Computed properties of TaZrN2 (Pmc21)

TaZrN2 was derived from TaNbN2 (Pmc21; itself made from NbN by substitution) by replacing Nb by Zr.

The geometry is from r2SCAN (our DFT code, 500 eV cutoff) under symmetry constraints. Single-point runs followed with the hybrid HSE06 (our DFT code). Values from PBEsol (our DFT code) and the machine-learned potential PET-OMAD-S follow a separate relaxation.

Computing times, on virtual CPUs of a shared AMD EPYC server
Method | k-points | One run
r2SCAN (our DFT code) | 12×7×7 | 1.7 min on 1 CPU
r2SCAN (VASP) | 12×7×7 | not given
PBEsol (our DFT code) | 12×7×7 | 59 s on 1 CPU
r2SCAN+rVV10 (VASP) | 12×7×7 | not given
OFR2 (VASP) | 12×7×7 | not given
HSE06 (our DFT code) | 10×6×6 | 87 s on 4 CPUs
PET-OMAD-S | n/a | under 1 s on 1 CPU
One run is the wall time to compute the 8-atom cell from scratch, at fixed geometry with those k-points, plus any analysis of its bands, orbitals and charges, which differs between methods.

HSE06 tends to make a metal's bands too wide and its moments too large, so a GGA is often nearer to measurement. The density of states is a broadened average over interpolated bands, and can be 20% or more from the value at the Fermi level itself.

Property | r2SCAN | HSE06 | PBEsol | PET-OMAD-S
Formation energy (eV/atom) | −1.196 | n/a | −1.128 | −1.186
Volume per atom (Å³) | 13.81 | n/a | 13.58 | 13.89
Bulk modulus (GPa) | n/a | n/a | 185 | 207
Density of states at E_F (states/eV per atom) | 0.29 | 0.20 | 0.38 | n/a
Shear modulus (GPa) | n/a | n/a | 67 | 57
Debye temperature from elasticity (K) | n/a | n/a | 379 | 353
Highest phonon at Γ (cm⁻¹) | n/a | n/a | 609 | 594

It has no band gap in r2SCAN, and the states at the Fermi level are mainly Ta d and Zr d. It has none in HSE06 either.

At 0 K, PBEsol finds an imaginary vibration in a supercell of 128 atoms, which may only come from too few k-points.

data_TaZrN2
_symmetry_space_group_name_H-M 'Pmc21'
_symmetry_Int_Tables_number 26
_cell_length_a 3.342
_cell_length_b 5.724
_cell_length_c 5.774
_cell_angle_alpha 90
_cell_angle_beta 90
_cell_angle_gamma 90
loop_
_atom_site_label
_atom_site_fract_x
_atom_site_fract_y
_atom_site_fract_z
N1 0.5 0.2291 0.3313
N2 0 0.6904 0.4163
Zr1 0 0.6724 0.0404
Ta1 0.5 0.1166 0.9821